Relaxed structures: Pb2CdSeTe2

Biaxial strain was applied to Pb2CdSeTe2 in the (001) plane. Positive strain is tensile. The atoms and the rest of the lattice relaxed, so that the only stress is the imposed one.

Pb2CdSeTe2 (I4mm), unstable to distortion according to a learned potential, relaxed in PBE (VASP):
{"group": "I4mm", "cell": {"a": 4.482, "c": 18.806}, "sites": [["Cd", "2a", 0, 0, 0.1595], ["Pb", "2a", 0, 0, 0.5015], ["Pb", "2a", 0, 0, 0.8388], ["Se", "2a", 0, 0, 0.0084], ["Te", "2a", 0, 0, 0.3235], ["Te", "2a", 0, 0, 0.6683]]}

Pb2CdSeTe2 (I4mm), +1% biaxial strain in the (001) plane, relaxed in r2SCAN (VASP):
{"group": "I4mm", "cell": {"a": 4.5, "c": 18.619}, "sites": [["Cd", "2a", 0, 0, 0.1598], ["Pb", "2a", 0, 0, 0.5021], ["Pb", "2a", 0, 0, 0.838], ["Se", "2a", 0, 0, 0.0094], ["Te", "2a", 0, 0, 0.3229], ["Te", "2a", 0, 0, 0.6679]]}

Pb2CdSeTe2 (I4mm), +1% biaxial strain in the (001) plane, relaxed in PBE (VASP):
{"group": "I4mm", "cell": {"a": 4.527, "c": 18.74}, "sites": [["Cd", "2a", 0, 0, 0.1598], ["Pb", "2a", 0, 0, 0.5017], ["Pb", "2a", 0, 0, 0.8384], ["Se", "2a", 0, 0, 0.0088], ["Te", "2a", 0, 0, 0.3232], ["Te", "2a", 0, 0, 0.6682]]}

Pb2CdSeTe2 (I4mm), +2% biaxial strain in the (001) plane, relaxed in r2SCAN (VASP):
{"group": "I4mm", "cell": {"a": 4.544, "c": 18.554}, "sites": [["Cd", "2a", 0, 0, 0.16], ["Pb", "2a", 0, 0, 0.5024], ["Pb", "2a", 0, 0, 0.8376], ["Se", "2a", 0, 0, 0.0098], ["Te", "2a", 0, 0, 0.3224], ["Te", "2a", 0, 0, 0.6678]]}

Pb2CdSeTe2 (I4mm), +2% biaxial strain in the (001) plane, relaxed in PBE (VASP):
{"group": "I4mm", "cell": {"a": 4.571, "c": 18.673}, "sites": [["Cd", "2a", 0, 0, 0.16], ["Pb", "2a", 0, 0, 0.502], ["Pb", "2a", 0, 0, 0.8381], ["Se", "2a", 0, 0, 0.0092], ["Te", "2a", 0, 0, 0.3227], ["Te", "2a", 0, 0, 0.668]]}

Pb2CdSeTe2 (I4mm), +3% biaxial strain in the (001) plane, relaxed in r2SCAN (VASP):
{"group": "I4mm", "cell": {"a": 4.589, "c": 18.492}, "sites": [["Cd", "2a", 0, 0, 0.1602], ["Pb", "2a", 0, 0, 0.5027], ["Pb", "2a", 0, 0, 0.8374], ["Se", "2a", 0, 0, 0.0102], ["Te", "2a", 0, 0, 0.3218], ["Te", "2a", 0, 0, 0.6676]]}

Pb2CdSeTe2 (I4mm), +3% biaxial strain in the (001) plane, relaxed in PBE (VASP):
{"group": "I4mm", "cell": {"a": 4.616, "c": 18.61}, "sites": [["Cd", "2a", 0, 0, 0.1601], ["Pb", "2a", 0, 0, 0.5023], ["Pb", "2a", 0, 0, 0.8379], ["Se", "2a", 0, 0, 0.0095], ["Te", "2a", 0, 0, 0.3223], ["Te", "2a", 0, 0, 0.6679]]}

Pb2CdSeTe2 (I4mm), +3% biaxial strain in the (001) plane, other dimensions held, relaxed in r2SCAN (VASP):
{"group": "I4mm", "cell": {"a": 4.589, "c": 18.687}, "sites": [["Cd", "2a", 0, 0, 0.1599], ["Pb", "2a", 0, 0, 0.5031], ["Pb", "2a", 0, 0, 0.8366], ["Se", "2a", 0, 0, 0.0106], ["Te", "2a", 0, 0, 0.322], ["Te", "2a", 0, 0, 0.6677]]}

Pb2CdSeTe2 (I4mm), +3% biaxial strain in the (001) plane, other dimensions held, relaxed in PBE (VASP):
{"group": "I4mm", "cell": {"a": 4.616, "c": 18.806}, "sites": [["Cd", "2a", 0, 0, 0.1599], ["Pb", "2a", 0, 0, 0.5026], ["Pb", "2a", 0, 0, 0.8373], ["Se", "2a", 0, 0, 0.0097], ["Te", "2a", 0, 0, 0.3225], ["Te", "2a", 0, 0, 0.6679]]}
